Relaxed structures: RhGa

One point defect at a time was put into RhGa: Ga vacancy; Rh-on-Ga antisite; Rh vacancy. The perfect cell has 32 atoms. Its lattice was held, and the atoms relaxed.

A neutral Ga vacancy in RhGa (Pm-3m), 32-atom cell, relaxed in r2SCAN (VASP):
{"group": "Fm-3m", "cell": {"a": 12.021}, "sites": [["Ga", "4b", 0, 0, 0.5], ["Ga", "8c", 0.25, 0.25, 0.25], ["Ga", "24d", 0, 0.25, 0.25], ["Ga", "24e", 0, 0, 0.2419], ["Rh", "32f", 0.1238, 0.1238, 0.3762], ["Rh", "32f", 0.1273, 0.1273, 0.1273]]}

A neutral Ga vacancy in RhGa (Pm-3m), 32-atom cell, relaxed in PBEsol (VASP):
{"group": "Fm-3m", "cell": {"a": 11.981}, "sites": [["Ga", "4b", 0, 0, 0.5], ["Ga", "8c", 0.25, 0.25, 0.25], ["Ga", "24d", 0, 0.25, 0.25], ["Ga", "24e", 0, 0, 0.2421], ["Rh", "32f", 0.1238, 0.1238, 0.3762], ["Rh", "32f", 0.1272, 0.1272, 0.1272]]}

A neutral Rh-on-Ga antisite in RhGa (Pm-3m), 32-atom cell, relaxed in r2SCAN (VASP):
{"group": "Fm-3m", "cell": {"a": 12.021}, "sites": [["Ga", "4b", 0, 0, 0.5], ["Ga", "8c", 0.25, 0.25, 0.25], ["Ga", "24d", 0, 0.25, 0.25], ["Ga", "24e", 0, 0, 0.2422], ["Rh", "4a", 0, 0, 0], ["Rh", "32f", 0.1233, 0.1233, 0.3767], ["Rh", "32f", 0.1289, 0.1289, 0.1289]]}

A neutral Rh-on-Ga antisite in RhGa (Pm-3m), 32-atom cell, relaxed in PBEsol (VASP):
{"group": "Fm-3m", "cell": {"a": 11.981}, "sites": [["Ga", "4b", 0, 0, 0.5], ["Ga", "8c", 0.25, 0.25, 0.25], ["Ga", "24d", 0, 0.25, 0.25], ["Ga", "24e", 0, 0, 0.2423], ["Rh", "4a", 0, 0, 0], ["Rh", "32f", 0.1235, 0.1235, 0.3765], ["Rh", "32f", 0.1286, 0.1286, 0.1286]]}

A neutral Rh vacancy in RhGa (Pm-3m), 32-atom cell, relaxed in r2SCAN (VASP):
{"group": "Fm-3m", "cell": {"a": 12.021}, "sites": [["Ga", "32f", 0.1199, 0.1199, 0.1199], ["Ga", "32f", 0.1253, 0.1253, 0.3747], ["Rh", "4b", 0, 0, 0.5], ["Rh", "8c", 0.25, 0.25, 0.25], ["Rh", "24d", 0, 0.25, 0.25], ["Rh", "24e", 0, 0, 0.2514]]}

A neutral Rh vacancy in RhGa (Pm-3m), 32-atom cell, relaxed in PBEsol (VASP):
{"group": "Fm-3m", "cell": {"a": 11.981}, "sites": [["Ga", "32f", 0.1198, 0.1198, 0.1198], ["Ga", "32f", 0.1254, 0.1254, 0.3746], ["Rh", "4b", 0, 0, 0.5], ["Rh", "8c", 0.25, 0.25, 0.25], ["Rh", "24d", 0, 0.25, 0.25], ["Rh", "24e", 0, 0, 0.2518]]}
